Relaxed structures: HfCuGaAl

In HfCuGaAl, every Hf atom was replaced by Ti or Zr. Each began in the structure of HfCuGaAl, and the atoms and the lattice relaxed within its symmetry.

HfCuGaAl (Pmmm), relaxed in LDA (Quantum ESPRESSO):
{"group": "Pmmm", "cell": {"a": 3.859, "b": 3.891, "c": 4.002}, "sites": [["Al", "1g", 0, 0.5, 0.5], ["Cu", "1d", 0.5, 0, 0.5], ["Ga", "1f", 0.5, 0.5, 0], ["Hf", "1a", 0, 0, 0]]}

TiCuGaAl (Pmmm), relaxed in PBEsol (VASP):
{"group": "Pmmm", "cell": {"a": 3.744, "b": 3.831, "c": 3.943}, "sites": [["Al", "1d", 0.5, 0, 0.5], ["Cu", "1g", 0, 0.5, 0.5], ["Ga", "1f", 0.5, 0.5, 0], ["Ti", "1a", 0, 0, 0]]}

TiCuGaAl (Pmmm), relaxed in LDA (Quantum ESPRESSO):
{"group": "Pmmm", "cell": {"a": 3.701, "b": 3.788, "c": 3.898}, "sites": [["Al", "1d", 0.5, 0, 0.5], ["Cu", "1g", 0, 0.5, 0.5], ["Ga", "1f", 0.5, 0.5, 0], ["Ti", "1a", 0, 0, 0]]}

ZrCuGaAl (Pmmm), relaxed in PBEsol (VASP):
{"group": "Pmmm", "cell": {"a": 3.94, "b": 3.946, "c": 4.067}, "sites": [["Al", "1d", 0.5, 0, 0.5], ["Cu", "1g", 0, 0.5, 0.5], ["Ga", "1f", 0.5, 0.5, 0], ["Zr", "1a", 0, 0, 0]]}

ZrCuGaAl (Pmmm), relaxed in LDA (Quantum ESPRESSO):
{"group": "Pmmm", "cell": {"a": 3.901, "b": 3.904, "c": 4.027}, "sites": [["Al", "1d", 0.5, 0, 0.5], ["Cu", "1g", 0, 0.5, 0.5], ["Ga", "1f", 0.5, 0.5, 0], ["Zr", "1a", 0, 0, 0]]}

TiCuGaAl (Pmmm), held on the lattice of HfCuGaAl, relaxed in r2SCAN (VASP):
{"group": "Pmmm", "cell": {"a": 3.916, "b": 3.948, "c": 4.051}, "sites": [["Al", "1g", 0, 0.5, 0.5], ["Cu", "1d", 0.5, 0, 0.5], ["Ga", "1f", 0.5, 0.5, 0], ["Ti", "1a", 0, 0, 0]]}

TiCuGaAl (Pmmm), held on the lattice of HfCuGaAl, relaxed in PBEsol (VASP):
{"group": "Pmmm", "cell": {"a": 3.898, "b": 3.93, "c": 4.043}, "sites": [["Al", "1g", 0, 0.5, 0.5], ["Cu", "1d", 0.5, 0, 0.5], ["Ga", "1f", 0.5, 0.5, 0], ["Ti", "1a", 0, 0, 0]]}

TiCuGaAl (Pmmm), held on the lattice of HfCuGaAl, relaxed in LDA (Quantum ESPRESSO):
{"group": "Pmmm", "cell": {"a": 3.858, "b": 3.891, "c": 4.003}, "sites": [["Al", "1g", 0, 0.5, 0.5], ["Cu", "1d", 0.5, 0, 0.5], ["Ga", "1f", 0.5, 0.5, 0], ["Ti", "1a", 0, 0, 0]]}
